Computed properties of SrSnTe2 (R-3m)

The starting structure is a calculated one from the Alexandria database (agm005671853).

How was it computed?
We optimised the atoms and lattice with plane-wave r2SCAN in VASP, keeping the symmetry. We then ran the hybrid HSE06 (VASP) on the result.

Computing times, on virtual CPUs of a shared Intel Xeon server
Method | k-points | One run
r2SCAN (VASP) | 8×8×8 | 3 min on 1 CPU
rSCAN (VASP) | 8×8×8 | 4.1 min on 1 CPU
mBEEF (VASP) | 8×8×8 | 3.4 min on 2 CPUs
HSE06 (VASP) | 4×4×4 | 3.1 min on 6 CPUs
One run is the wall time to compute the 4-atom cell from scratch, at fixed geometry with those k-points, plus any analysis of its bands, orbitals and charges, which differs between methods.

Spin-orbit coupling is left out of the gap, though the crystal holds Te. A mobility here is the drift mobility that phonons alone allow, with no impurities, defects or alloy disorder; a Hall mobility can be 0.6 to 2 times that. It is from the Boltzmann equation at the r2SCAN geometry, with bands fitted to a separate HSE06 run and spin–orbit coupling added. The phonons and couplings are PBEsol's, as the program for them takes no meta-GGA. The phonons are adjusted to match the speeds of sound and zone-centre vibrations of r2SCAN (VASP), and PBEsol's permittivity is lowered by a rule tuned to measured ones. In tests with r2SCAN the mobility was 0.7 to 1.2 times the highest measured one for the purest crystals (Si, Ge, GaAs and InP). Across 33 crystals this ratio was typically 1.3, as it was with PBEsol, and between 0.8 and 5 in four cases out of five. A change of under about 10% can be numerical.

Where are the atoms?
The crystal is trigonal (R-3m). Its primitive cell in POSCAR format:
SrSnTe2
1.0
4.6355 0 0
-2.3177 -4.0144 0
0 2.6763 -7.6348
Sr Sn Te
1 1 2
Direct
0 0 0
0.5 0 0.5
0.7538 0.5075 0.2612
0.2462 0.4925 0.7388

What is known of its stability?
At 0 K, r2SCAN finds no imaginary vibration at the zone centre.

What does the calculation predict?
Method | Band gap (eV) | Formation energy (eV/atom) | Volume per atom (Å³) | Electron mobility at 300 K (mean over directions), in cm²/(V s)
r2SCAN | 1.47 | −1.096 | 35.52 | 130
HSE06 | 1.68 | n/a | n/a | n/a

In r2SCAN the gap is direct; the valence edge is mainly Te p and Sn s; the conduction edge is mainly Sn p and Te s. The hybrid DD-r2SCANH in the program VASP has no result, as it needs a permittivity, and no sound one was reached.